Relaxed structures: PdSe

In PdSe, one Se atom in 16 was replaced by C or Ge. All runs used one cell of 32 atoms, in which the atoms and the lattice relaxed.

C substituting for Se in PdSe (P42/m), 1 in 16, relaxed in r2SCAN:
32
Lattice="-6.6105 6.7058 0.0184 -6.744 -6.8421 0.0285 6.6527 0.063 6.9328" pbc="T T T"
Pd -3.16 -1.845 0.012
Pd -3.544 1.691 0.027
Pd -6.539 -3.652 0.13
Pd -9.786 -1.964 0.066
Pd -10.542 1.838 0.181
Pd 0.501 0.803 1.511
C -5.303 -4.4 1.624
Se -1.332 -2.114 1.637
Se -5.388 1.993 1.617
Se -7.941 -2.255 1.674
Pd -6.714 -0.099 1.761
Se -4.618 5.454 1.832
Se -4.618 -1.38 1.902
Se -8.834 1.226 1.917
Se -1.991 1.295 1.913
Pd -4.987 -3.407 3.272
Pd -1.824 -3.665 3.485
Pd -3.288 -0.106 3.522
Pd 3.261 0.028 3.455
Pd -1.787 3.126 3.532
Pd -4.952 3.585 3.462
Se -2.162 -5.522 5.09
Se -4.605 -1.494 5.052
Se 1.989 -1.295 5.057
Pd -6.678 -0.123 5.2
Se -2.187 1.295 5.201
Se -5.437 1.971 5.232
Se 1.246 2.025 5.314
Se -1.269 -2.214 5.439
Pd -0.089 -0.05 5.351
Se -1.273 4.663 5.366
Pd -0.008 3.362 6.953

C substituting for Se in PdSe (P42/m), 1 in 16, relaxed in PBEsol:
32
Lattice="-6.5508 6.5392 -0.0288 -6.6758 -6.665 -0.0234 6.6406 0.0598 6.964" pbc="T T T"
Pd -9.706 -1.959 -0.024
Pd -3.115 -1.735 0.007
Pd -6.425 -3.666 0.096
Pd -10.459 1.804 0.155
C -5.353 -4.511 1.601
Se -7.857 -2.211 1.574
Se -1.219 -1.856 1.59
Pd 0.252 0.504 1.597
Se -5.325 1.987 1.55
Pd -6.648 -0.08 1.668
Se -8.707 1.288 1.828
Se -4.491 5.374 1.828
Se -4.596 -1.378 1.871
Se -2.064 1.32 1.896
Pd -4.961 -3.434 3.195
Pd -1.683 -3.441 3.446
Pd -4.845 3.517 3.407
Pd -3.351 -6.589 3.465
Pd -3.284 -0.114 3.491
Pd -1.805 3.093 3.518
Se -2.039 -5.299 5.019
Se -4.532 -1.553 4.986
Se 2.039 -1.245 5.085
Pd -6.542 -0.101 5.102
Se -5.235 1.901 5.142
Se -2.144 1.259 5.179
Se 1.268 1.965 5.316
Se -1.237 4.58 5.332
Pd -0.055 -0.056 5.392
Se -1.162 -2.205 5.468
Pd 3.136 1.772 6.928
Pd 0.067 3.353 6.918

Ge substituting for Se in PdSe (P42/m), 1 in 16, relaxed in r2SCAN:
32
Lattice="-6.6266 6.6838 0.1099 -6.797 -6.8552 -0.0328 6.6713 0.1608 6.9996" pbc="T T T"
Pd -9.779 -1.905 0.05
Pd -3.571 1.698 0.057
Pd -6.71 3.294 0.08
Se -7.881 -2.246 1.605
Se -1.362 -2.078 1.584
Se -5.399 2.02 1.675
Pd -6.726 -0.076 1.816
Pd 0.015 0.064 1.769
Ge -5.414 -4.828 1.879
Se -8.859 1.303 1.931
Se -4.525 5.448 1.925
Se -4.64 -1.384 1.962
Se -2.041 1.356 1.972
Pd -3.512 -6.718 3.41
Pd -1.881 -3.571 3.479
Pd -4.916 3.601 3.515
Pd -4.973 -3.247 3.595
Pd -3.354 -0.012 3.558
Pd -1.732 3.212 3.567
Se 2.009 -1.231 5.036
Se -2.246 -5.418 5.074
Se -4.654 -1.3 5.188
Se -2.151 1.363 5.183
Pd -6.768 -0.008 5.296
Pd -0.074 0.017 5.292
Se -5.448 2.05 5.314
Se -1.319 -2.119 5.418
Se 1.227 2.117 5.481
Se -1.301 4.756 5.464
Pd 0.176 -3.422 6.958
Pd 3.464 -1.659 6.977
Pd -3.779 1.987 7.044

Ge substituting for Se in PdSe (P42/m), 1 in 16, relaxed in PBEsol:
32
Lattice="-6.5367 6.5843 0.167 -6.729 -6.7771 -0.0526 6.5727 0.2111 6.9424" pbc="T T T"
Pd -9.676 -1.933 0.064
Pd -3.519 1.691 0.084
Pd -6.642 3.243 0.123
Se -7.778 -2.233 1.597
Se -1.361 -2.015 1.551
Pd 0.01 0.081 1.685
Se -5.323 1.987 1.704
Pd -6.652 -0.077 1.832
Ge -5.271 -4.8 1.898
Se -4.465 5.371 1.935
Se -4.587 -1.38 1.958
Se -8.726 1.319 1.957
Se -2.01 1.363 1.98
Pd -3.523 -6.582 3.339
Pd -1.877 -3.467 3.451
Pd -3.322 -0.003 3.543
Pd -4.858 3.553 3.526
Pd -4.901 -3.201 3.599
Pd -1.739 3.206 3.57
Se -2.269 -5.304 5.018
Se 1.945 -1.189 4.97
Se -4.63 -1.273 5.158
Se -2.154 1.377 5.169
Pd -6.723 0.011 5.293
Pd -0.107 0.04 5.282
Se -5.383 2.027 5.317
Se -1.315 -2.083 5.4
Se 1.181 2.118 5.481
Se -1.333 4.731 5.451
Pd 0.164 -3.379 6.928
Pd 3.364 -1.613 6.906
Pd -3.707 2.025 7.029
